Crystal record: Au2CdI4 (P-42m)

Au2CdI4 was derived from Ag2HgI4 (P-42m) by replacing Hg by Cd, then replacing Ag by Au.

Structure relaxed by HSE06 in our DFT code. Relaxed separately: r2SCAN (our DFT code) and the machine-learned potential PET-OMat-S.

Computing times, on virtual CPUs of a shared AMD EPYC server
Method | k-points | One run
HSE06 (our DFT code) | 4×4×5 | 71 s on 4 CPUs
r2SCAN (our DFT code) | 4×4×5 | 62 s on 1 CPU
rSCAN (GPAW) | 4×4×5 | not given
TASK (GPAW) | 4×4×5 | not given
DD-RSH-CAM (our DFT code) | 3×3×3 | 52 s on 2 CPUs
PET-OMat-S | n/a | under 1 s on 1 CPU
One run is the wall time to compute the 7-atom cell from scratch, at fixed geometry with those k-points, plus any analysis of its bands, orbitals and charges, which differs between methods. One run of DD-RSH-CAM (our DFT code) leaves out the run for its permittivity.

A machine-learned potential finds that this structure, once disturbed, distorts and gains at least 69 meV per atom. Spin-orbit coupling is left out of the properties listed below, though the crystal holds I. The formation energy's elemental references include the I2 molecule.

The crystal is tetragonal (P-42m). Its primitive cell in fractional coordinates:
a, b, c = 6.515, 6.515, 6.263 Å; α, β, γ = 90°, 90°, 90°
Au 0 0.5 0
Au 0.5 0 0
I 0.758 0.242 0.2564
I 0.242 0.242 0.7436
I 0.242 0.758 0.2564
I 0.758 0.758 0.7436
Cd 0.5 0.5 0.5

Property | Method and value
Band gap (eV) | HSE06 gives 1.89, r2SCAN gives 1.27
Formation energy (eV/atom) | HSE06 gives −0.402, r2SCAN gives −0.391, PET-OMat-S gives −0.346
Volume per atom (Å³) | HSE06 gives 37.98, r2SCAN gives 37.09, PET-OMat-S gives 38.89
Bulk modulus (GPa) | PET-OMat-S gives 15
Harmonic-mean electron mass (m_e) | r2SCAN gives 0.194
Harmonic-mean hole mass (m_e) | r2SCAN gives 0.48

In HSE06 the gap is direct. The hybrid DD-RSH-CAM in our DFT code disagrees on the band gap, giving 2.56 eV. All-electron LDA in the program FLEUR disagrees on the band gap, giving 0.68 eV. Local-orbital PBEsol in the program SIESTA has no result, as it relaxes the crystal to another structure.

At 0 K, HSE06 finds no imaginary vibration at the zone centre, though PBEsol in our DFT code finds a vibration that is very soft or unstable.